Relaxed structures: Cs2PdHgCl6

In Cs2PdHgCl6, one Cs atom in 6 was replaced by K, Rb or Ba. All runs used one cell of 30 atoms, in which the atoms and the lattice relaxed.

Cs2PdHgCl6 (I4/mmm), relaxed in r2SCAN:
{"group": "I4/mmm", "cell": {"a": 7.491, "c": 10.757}, "sites": [["Cl", "4e", 0, 0, 0.2181], ["Cl", "8h", 0.2198, 0.2198, 0.5], ["Cs", "4d", 0, 0.5, 0.25], ["Hg", "2a", 0, 0, 0], ["Pd", "2b", 0, 0, 0.5]]}

Cs2PdHgCl6 (I4/mmm), relaxed in r2SCAN+D3(BJ):
{"group": "I4/mmm", "cell": {"a": 7.421, "c": 10.642}, "sites": [["Cl", "4e", 0, 0, 0.2209], ["Cl", "8h", 0.2215, 0.2215, 0.5], ["Cs", "4d", 0, 0.5, 0.25], ["Hg", "2a", 0, 0, 0], ["Pd", "2b", 0, 0, 0.5]]}

K substituting for Cs in Cs2PdHgCl6 (I4/mmm), 1 in 6, relaxed in r2SCAN:
{"group": "I-4m2", "cell": {"a": 7.468, "c": 32.144}, "sites": [["Cl", "4f", 0, 0.5, 0.0103], ["Cl", "4f", 0, 0.5, 0.1563], ["Cl", "4f", 0, 0.5, 0.6768], ["Cl", "8h", 0.2204, 0.2796, 0.25], ["Cl", "16j", 0.2188, 0.2781, 0.9183], ["Cs", "2b", 0, 0, 0.5], ["Cs", "4e", 0, 0, 0.1661], ["Cs", "4e", 0, 0, 0.334], ["Hg", "2d", 0, 0.5, 0.75], ["Hg", "4f", 0, 0.5, 0.0833], ["K", "2a", 0, 0, 0], ["Pd", "2c", 0, 0.5, 0.25], ["Pd", "4f", 0, 0.5, 0.5823]]}

K substituting for Cs in Cs2PdHgCl6 (I4/mmm), 1 in 6, relaxed in PBEsol:
{"group": "I-4m2", "cell": {"a": 7.375, "c": 31.491}, "sites": [["Cl", "4f", 0, 0.5, 0.009], ["Cl", "4f", 0, 0.5, 0.1579], ["Cl", "4f", 0, 0.5, 0.6753], ["Cl", "8h", 0.2212, 0.2788, 0.25], ["Cl", "16j", 0.2195, 0.2773, 0.9182], ["Cs", "2b", 0, 0, 0.5], ["Cs", "4e", 0, 0, 0.1661], ["Cs", "4e", 0, 0, 0.3339], ["Hg", "2d", 0, 0.5, 0.75], ["Hg", "4f", 0, 0.5, 0.0834], ["K", "2a", 0, 0, 0], ["Pd", "2c", 0, 0.5, 0.25], ["Pd", "4f", 0, 0.5, 0.5824]]}

K substituting for Cs in Cs2PdHgCl6 (I4/mmm), 1 in 6, relaxed in r2SCAN+D3(BJ):
{"group": "I-4m2", "cell": {"a": 7.397, "c": 31.811}, "sites": [["Cl", "4e", 0, 0, 0.0741], ["Cl", "4e", 0, 0, 0.2594], ["Cl", "4e", 0, 0, 0.4072], ["Cl", "8g", 0.2222, 0.2222, 0.5], ["Cl", "16j", 0.2203, 0.2239, 0.1684], ["Cs", "2d", 0, 0.5, 0.75], ["Cs", "4f", 0, 0.5, 0.084], ["Cs", "4f", 0, 0.5, 0.5841], ["Hg", "2a", 0, 0, 0], ["Hg", "4e", 0, 0, 0.3333], ["K", "2c", 0, 0.5, 0.25], ["Pd", "2b", 0, 0, 0.5], ["Pd", "4e", 0, 0, 0.1677]]}

Rb substituting for Cs in Cs2PdHgCl6 (I4/mmm), 1 in 6, relaxed in r2SCAN:
{"group": "I-4m2", "cell": {"a": 7.476, "c": 32.186}, "sites": [["Cl", "4e", 0, 0, 0.073], ["Cl", "4e", 0, 0, 0.2605], ["Cl", "4e", 0, 0, 0.4063], ["Cl", "8g", 0.2202, 0.2202, 0.5], ["Cl", "16j", 0.2191, 0.2211, 0.1677], ["Cs", "2d", 0, 0.5, 0.75], ["Cs", "4f", 0, 0.5, 0.0837], ["Cs", "4f", 0, 0.5, 0.5837], ["Hg", "2a", 0, 0, 0], ["Hg", "4e", 0, 0, 0.3333], ["Pd", "2b", 0, 0, 0.5], ["Pd", "4e", 0, 0, 0.1673], ["Rb", "2c", 0, 0.5, 0.25]]}

Rb substituting for Cs in Cs2PdHgCl6 (I4/mmm), 1 in 6, relaxed in PBEsol:
{"group": "I-4m2", "cell": {"a": 7.382, "c": 31.534}, "sites": [["Cl", "4f", 0, 0.5, 0.009], ["Cl", "4f", 0, 0.5, 0.1578], ["Cl", "4f", 0, 0.5, 0.6755], ["Cl", "8h", 0.2209, 0.2791, 0.25], ["Cl", "16j", 0.22, 0.2781, 0.9176], ["Cs", "2b", 0, 0, 0.5], ["Cs", "4e", 0, 0, 0.1663], ["Cs", "4e", 0, 0, 0.3337], ["Hg", "2d", 0, 0.5, 0.75], ["Hg", "4f", 0, 0.5, 0.0834], ["Pd", "2c", 0, 0.5, 0.25], ["Pd", "4f", 0, 0.5, 0.5828], ["Rb", "2a", 0, 0, 0]]}

Rb substituting for Cs in Cs2PdHgCl6 (I4/mmm), 1 in 6, relaxed in r2SCAN+D3(BJ):
{"group": "I-4m2", "cell": {"a": 7.405, "c": 31.853}, "sites": [["Cl", "4e", 0, 0, 0.074], ["Cl", "4e", 0, 0, 0.2595], ["Cl", "4e", 0, 0, 0.4071], ["Cl", "8g", 0.2219, 0.2219, 0.5], ["Cl", "16j", 0.2207, 0.2231, 0.1678], ["Cs", "2d", 0, 0.5, 0.75], ["Cs", "4f", 0, 0.5, 0.0837], ["Cs", "4f", 0, 0.5, 0.5839], ["Hg", "2a", 0, 0, 0], ["Hg", "4e", 0, 0, 0.3333], ["Pd", "2b", 0, 0, 0.5], ["Pd", "4e", 0, 0, 0.1674], ["Rb", "2c", 0, 0.5, 0.25]]}

Ba substituting for Cs in Cs2PdHgCl6 (I4/mmm), 1 in 6, relaxed in r2SCAN (doubtful: the result may have an error that comes from the set-up or the analysis):
30
Lattice="-7.402 0.0316 -0.0163 0.0316 -7.402 -0.0163 -3.6495 -3.6495 16.1623" pbc="T T T"
Pd -3.658 -3.668 0.103
Cl -5.62 -2.325 0.233
Cl -5.103 -5.545 0.271
Cl -1.682 -5.003 0.285
Cl -7.36 -7.4 2.335
Cs -3.521 -7.529 2.671
Ba -6.884 -4.166 2.671
Cl -3.65 -3.69 3.007
Cl -5.505 -5.947 5.071
Cl -1.323 -5.461 5.126
Cl -6.078 -1.966 5.074
Pd -7.382 -7.392 5.24
Hg -3.649 -3.652 5.436
Cl -1.909 -1.395 5.528
Cl -3.758 -3.689 7.825
Cs -7.449 -3.572 8.126
Cs -3.708 -7.323 8.2
Cl -7.368 -7.27 8.334
Cl -9.433 -9.325 10.707
Cl -5.351 -9.348 10.752
Hg -7.403 -7.297 10.752
Cl -5.374 -5.266 10.798
Cl -9.451 -5.249 10.752
Pd -3.716 -3.613 10.769
Cl -7.429 -7.332 13.171
Cs -7.408 -3.59 13.321
Cs -3.726 -7.282 13.396
Cl -3.64 -3.571 13.713
Cl -5.934 -5.42 16.009
Hg -3.677 -3.68 16.102

Ba substituting for Cs in Cs2PdHgCl6 (I4/mmm), 1 in 6, relaxed in PBEsol (doubtful: the result may have an error that comes from the set-up or the analysis):
30
Lattice="-7.3022 0.0268 -0.0256 0.0268 -7.3022 -0.0256 -3.5815 -3.5815 15.8173" pbc="T T T"
Pd -3.617 -3.625 0.087
Cl -5.549 -2.295 0.213
Cl -5.05 -5.473 0.252
Cl -1.672 -4.945 0.265
Cl -7.257 -7.285 2.306
Cs -3.467 -7.434 2.602
Ba -6.775 -4.126 2.602
Cl -3.616 -3.644 2.897
Cl -5.428 -5.851 4.951
Cl -1.304 -5.378 5.015
Cl -5.982 -1.926 4.964
Pd -7.276 -7.284 5.116
Hg -3.599 -3.598 5.336
Cl -1.869 -1.376 5.407
Cl -3.686 -3.615 7.735
Cs -3.64 -7.209 8.036
Cs -7.336 -3.507 7.958
Cl -7.25 -7.164 8.067
Cl -9.288 -9.178 10.465
Cl -5.283 -9.199 10.51
Hg -7.293 -7.189 10.51
Cl -9.301 -5.181 10.51
Pd -3.655 -3.551 10.536
Cl -5.304 -5.194 10.556
Cl -7.318 -7.232 12.953
Cs -7.3 -3.539 13.009
Cs -3.672 -7.173 13.088
Cl -3.591 -3.521 13.336
Cl -5.831 -5.338 15.664
Hg -3.609 -3.608 15.735

Ba substituting for Cs in Cs2PdHgCl6 (I4/mmm), 1 in 6, relaxed in r2SCAN+D3(BJ) (doubtful: the result may have an error that comes from the set-up or the analysis):
30
Lattice="-7.3326 0.0254 -0.0135 0.0254 -7.3326 -0.0135 -3.6242 -3.6242 15.992" pbc="T T T"
Pd -3.636 -3.644 0.078
Cl -5.099 -5.502 0.235
Cl -5.581 -2.283 0.211
Cl -1.679 -4.998 0.26
Cl -7.294 -7.34 2.352
Cs -3.514 -7.443 2.647
Ba -6.867 -4.09 2.647
Cl -3.617 -3.663 2.942
Cl -5.985 -1.946 5.047
Cl -5.456 -5.858 5.059
Cl -1.342 -5.402 5.096
Pd -7.313 -7.321 5.215
Hg -3.616 -3.629 5.385
Cl -1.884 -1.414 5.442
Cl -3.719 -3.654 7.783
Cs -7.373 -3.556 8.042
Cs -3.681 -7.262 8.089
Cl -7.305 -7.216 8.209
Cl -5.324 -9.258 10.643
Cl -9.34 -9.238 10.601
Hg -7.341 -7.241 10.643
Cl -9.354 -5.227 10.643
Cl -5.344 -5.241 10.685
Pd -3.686 -3.588 10.656
Cl -7.366 -7.276 13.077
Cs -7.345 -3.568 13.21
Cs -3.693 -7.234 13.257
Cl -3.621 -3.556 13.529
Cl -5.86 -5.39 15.871
Hg -3.645 -3.659 15.928
